Relaxed structures: HfZrCu2Ga2

The Zr and Hf atoms of HfZrCu2Ga2 were arranged in different patterns on the sites that they share. All patterns used one cell of 24 atoms with 8 of these sites, and the atoms and the lattice relaxed.

HfZrCu2Ga2 (P-6m2), P-6m2 order with 50% unlike pairs, relaxed in r2SCAN:
{"group": "P-6m2", "cell": {"a": 4.195, "c": 12.777}, "sites": [["Cu", "1c", "1/3", "2/3", 0], ["Cu", "1d", "1/3", "2/3", 0.5], ["Cu", "2i", "2/3", "1/3", 0.2387], ["Ga", "1e", "2/3", "1/3", 0], ["Ga", "1f", "2/3", "1/3", 0.5], ["Ga", "2h", "1/3", "2/3", 0.2487], ["Hf", "2g", 0, 0, 0.1234], ["Zr", "2g", 0, 0, 0.3733]]}

HfZrCu2Ga2 (P-6m2), P-6m2 order with 50% unlike pairs, relaxed in PBEsol:
{"group": "P-6m2", "cell": {"a": 4.192, "c": 12.528}, "sites": [["Cu", "1c", "1/3", "2/3", 0], ["Cu", "1d", "1/3", "2/3", 0.5], ["Cu", "2i", "2/3", "1/3", 0.2405], ["Ga", "1e", "2/3", "1/3", 0], ["Ga", "1f", "2/3", "1/3", 0.5], ["Ga", "2h", "1/3", "2/3", 0.2497], ["Hf", "2g", 0, 0, 0.1238], ["Zr", "2g", 0, 0, 0.3737]]}

HfZrCu2Ga2 (P-6m2), P-6m2 order with 50% unlike pairs, relaxed in r2SCAN+rVV10:
{"group": "P-6m2", "cell": {"a": 4.184, "c": 12.702}, "sites": [["Cu", "1c", "1/3", "2/3", 0], ["Cu", "1d", "1/3", "2/3", 0.5], ["Cu", "2i", "2/3", "1/3", 0.2613], ["Ga", "1e", "2/3", "1/3", 0], ["Ga", "1f", "2/3", "1/3", 0.5], ["Ga", "2h", "1/3", "2/3", 0.2516], ["Hf", "2g", 0, 0, 0.3766], ["Zr", "2g", 0, 0, 0.1267]]}

HfZrCu2Ga2 (P-3m1), relaxed in r2SCAN:
{"group": "P-3m1", "cell": {"a": 4.189, "c": 6.413}, "sites": [["Cu", "2d", "1/3", "2/3", 0.7285], ["Ga", "2d", "1/3", "2/3", 0.2534], ["Hf", "1b", 0, 0, 0.5], ["Zr", "1a", 0, 0, 0]]}

HfZrCu2Ga2 (P-3m1), relaxed in PBEsol:
{"group": "P-3m1", "cell": {"a": 4.181, "c": 6.306}, "sites": [["Cu", "2d", "1/3", "2/3", 0.7326], ["Ga", "2d", "1/3", "2/3", 0.2522], ["Hf", "1b", 0, 0, 0.5], ["Zr", "1a", 0, 0, 0]]}

HfZrCu2Ga2 (P-3m1), relaxed in r2SCAN+rVV10:
{"group": "P-3m1", "cell": {"a": 4.178, "c": 6.378}, "sites": [["Cu", "2d", "1/3", "2/3", 0.271], ["Ga", "2d", "1/3", "2/3", 0.7463], ["Hf", "1b", 0, 0, 0.5], ["Zr", "1a", 0, 0, 0]]}

HfZrCu2Ga2 (P-6m2), P-6m2 order with 75% unlike pairs, relaxed in r2SCAN:
{"group": "P-6m2", "cell": {"a": 4.204, "c": 25.495}, "sites": [["Cu", "1c", "1/3", "2/3", 0], ["Cu", "1d", "1/3", "2/3", 0.5], ["Cu", "2h", "1/3", "2/3", 0.263], ["Cu", "2i", "2/3", "1/3", 0.1378], ["Cu", "2i", "2/3", "1/3", 0.39], ["Ga", "1e", "2/3", "1/3", 0], ["Ga", "1f", "2/3", "1/3", 0.5], ["Ga", "2h", "1/3", "2/3", 0.1203], ["Ga", "2h", "1/3", "2/3", 0.3728], ["Ga", "2i", "2/3", "1/3", 0.2443], ["Hf", "2g", 0, 0, 0.1878], ["Hf", "2g", 0, 0, 0.4383], ["Zr", "2g", 0, 0, 0.0631], ["Zr", "2g", 0, 0, 0.3134]]}

HfZrCu2Ga2 (P-6m2), P-6m2 order with 75% unlike pairs, relaxed in PBEsol:
{"group": "P-6m2", "cell": {"a": 4.191, "c": 25.11}, "sites": [["Cu", "1c", "1/3", "2/3", 0], ["Cu", "1d", "1/3", "2/3", 0.5], ["Cu", "2h", "1/3", "2/3", 0.2616], ["Cu", "2i", "2/3", "1/3", 0.1359], ["Cu", "2i", "2/3", "1/3", 0.3887], ["Ga", "1e", "2/3", "1/3", 0], ["Ga", "1f", "2/3", "1/3", 0.5], ["Ga", "2h", "1/3", "2/3", 0.1202], ["Ga", "2h", "1/3", "2/3", 0.3722], ["Ga", "2i", "2/3", "1/3", 0.2442], ["Hf", "2g", 0, 0, 0.1875], ["Hf", "2g", 0, 0, 0.438], ["Zr", "2g", 0, 0, 0.0628], ["Zr", "2g", 0, 0, 0.313]]}

HfZrCu2Ga2 (P-6m2), P-6m2 order with 75% unlike pairs, relaxed in r2SCAN+rVV10:
{"group": "P-6m2", "cell": {"a": 4.191, "c": 25.372}, "sites": [["Cu", "1c", "1/3", "2/3", 0], ["Cu", "1d", "1/3", "2/3", 0.5], ["Cu", "2h", "1/3", "2/3", 0.2625], ["Cu", "2i", "2/3", "1/3", 0.1374], ["Cu", "2i", "2/3", "1/3", 0.3898], ["Ga", "1e", "2/3", "1/3", 0], ["Ga", "1f", "2/3", "1/3", 0.5], ["Ga", "2h", "1/3", "2/3", 0.1206], ["Ga", "2h", "1/3", "2/3", 0.3729], ["Ga", "2i", "2/3", "1/3", 0.2443], ["Hf", "2g", 0, 0, 0.1879], ["Hf", "2g", 0, 0, 0.4383], ["Zr", "2g", 0, 0, 0.0631], ["Zr", "2g", 0, 0, 0.3134]]}

HfZrCu2Ga2 (P-6m2), P-6m2 order with 25% unlike pairs, unstable to distortion according to a learned potential, relaxed in r2SCAN:
{"group": "P-6m2", "cell": {"a": 4.202, "c": 25.514}, "sites": [["Cu", "1e", "2/3", "1/3", 0], ["Cu", "1f", "2/3", "1/3", 0.5], ["Cu", "2h", "1/3", "2/3", 0.1365], ["Cu", "2h", "1/3", "2/3", 0.3898], ["Cu", "2i", "2/3", "1/3", 0.2668], ["Ga", "1c", "1/3", "2/3", 0], ["Ga", "1d", "1/3", "2/3", 0.5], ["Ga", "2h", "1/3", "2/3", 0.2465], ["Ga", "2i", "2/3", "1/3", 0.1208], ["Ga", "2i", "2/3", "1/3", 0.3727], ["Hf", "2g", 0, 0, 0.3146], ["Hf", "2g", 0, 0, 0.4384], ["Zr", "2g", 0, 0, 0.0632], ["Zr", "2g", 0, 0, 0.1894]]}

HfZrCu2Ga2 (P-6m2), P-6m2 order with 25% unlike pairs, unstable to distortion according to a learned potential, relaxed in PBEsol:
{"group": "P-6m2", "cell": {"a": 4.191, "c": 25.107}, "sites": [["Cu", "1e", "2/3", "1/3", 0], ["Cu", "1f", "2/3", "1/3", 0.5], ["Cu", "2h", "1/3", "2/3", 0.1347], ["Cu", "2h", "1/3", "2/3", 0.3882], ["Cu", "2i", "2/3", "1/3", 0.265], ["Ga", "1c", "1/3", "2/3", 0], ["Ga", "1d", "1/3", "2/3", 0.5], ["Ga", "2h", "1/3", "2/3", 0.2459], ["Ga", "2i", "2/3", "1/3", 0.1205], ["Ga", "2i", "2/3", "1/3", 0.3724], ["Hf", "2g", 0, 0, 0.3139], ["Hf", "2g", 0, 0, 0.4381], ["Zr", "2g", 0, 0, 0.063], ["Zr", "2g", 0, 0, 0.1888]]}

HfZrCu2Ga2 (P-6m2), P-6m2 order with 25% unlike pairs, unstable to distortion according to a learned potential, relaxed in r2SCAN+rVV10:
{"group": "P-6m2", "cell": {"a": 4.19, "c": 25.388}, "sites": [["Cu", "1e", "2/3", "1/3", 0], ["Cu", "1f", "2/3", "1/3", 0.5], ["Cu", "2h", "1/3", "2/3", 0.1362], ["Cu", "2h", "1/3", "2/3", 0.3894], ["Cu", "2i", "2/3", "1/3", 0.2667], ["Ga", "1c", "1/3", "2/3", 0], ["Ga", "1d", "1/3", "2/3", 0.5], ["Ga", "2h", "1/3", "2/3", 0.2468], ["Ga", "2i", "2/3", "1/3", 0.1209], ["Ga", "2i", "2/3", "1/3", 0.3729], ["Hf", "2g", 0, 0, 0.3148], ["Hf", "2g", 0, 0, 0.4384], ["Zr", "2g", 0, 0, 0.0632], ["Zr", "2g", 0, 0, 0.1895]]}
